Relaxed structures: HfTiSn2S8

In HfTiSn2S8, every Sn atom was replaced by Zr, Mo or Pt. Each began in the structure of HfTiSn2S8, and the atoms and the lattice relaxed within its symmetry.

HfTiZr2S8 (C2/m), relaxed in r2SCAN (VASP):
{"group": "C2/m", "cell": {"a": 12.37, "b": 7.376, "c": 7.159, "beta": 123.87}, "sites": [["Hf", "2c", 0, 0, 0.5], ["S", "4i", 0.239, 0, 0.2371], ["S", "4i", 0.2472, 0, 0.7477], ["S", "8j", 0.0008, 0.2356, 0.7584], ["Ti", "2a", 0, 0, 0], ["Zr", "4e", 0.25, 0.25, 0]]}

HfTiMo2S8 (C2/m), unstable to distortion according to a learned potential, relaxed in PBE (VASP):
{"group": "C2/m", "cell": {"a": 11.935, "b": 6.667, "c": 7.174, "beta": 124.96}, "sites": [["Hf", "2c", 0, 0, 0.5], ["Mo", "4e", 0.25, 0.25, 0], ["S", "4i", 0.2416, 0.5, 0.2393], ["S", "4i", 0.2495, 0, 0.2459], ["S", "8j", 0.0002, 0.2572, 0.7586], ["Ti", "2a", 0, 0, 0]]}

HfTiPt2S8 (C2/m), unstable to distortion according to a learned potential, relaxed in PBE (VASP):
{"group": "C2/m", "cell": {"a": 11.923, "b": 7.286, "c": 7.109, "beta": 125.72}, "sites": [["Hf", "2c", 0, 0, 0.5], ["Pt", "4e", 0.25, 0.25, 0], ["S", "4i", 0.2364, 0.5, 0.2102], ["S", "4i", 0.2468, 0.5, 0.7736], ["S", "8j", 0.0011, 0.2408, 0.2424], ["Ti", "2a", 0, 0, 0]]}

HfTiPt2S8 (C2/m), held on the lattice of HfTiSn2S8, relaxed in r2SCAN (VASP):
{"group": "C2/m", "cell": {"a": 12.482, "b": 7.337, "c": 7.141, "beta": 123.54}, "sites": [["Hf", "2c", 0, 0, 0.5], ["Pt", "4e", 0.25, 0.25, 0], ["S", "4i", 0.2394, 0, 0.2108], ["S", "4i", 0.2487, 0, 0.7758], ["S", "8j", 0.0146, 0.2397, 0.7725], ["Ti", "2a", 0, 0, 0]]}

HfTiPt2S8 (C2/m), held on the lattice of HfTiSn2S8, relaxed in PBE (VASP):
{"group": "C2/m", "cell": {"a": 12.561, "b": 7.427, "c": 7.155, "beta": 123.21}, "sites": [["Hf", "2c", 0, 0, 0.5], ["Pt", "4e", 0.25, 0.25, 0], ["S", "4i", 0.2377, 0, 0.2072], ["S", "4i", 0.2477, 0, 0.7766], ["S", "8j", 0.0159, 0.2379, 0.7741], ["Ti", "2a", 0, 0, 0]]}
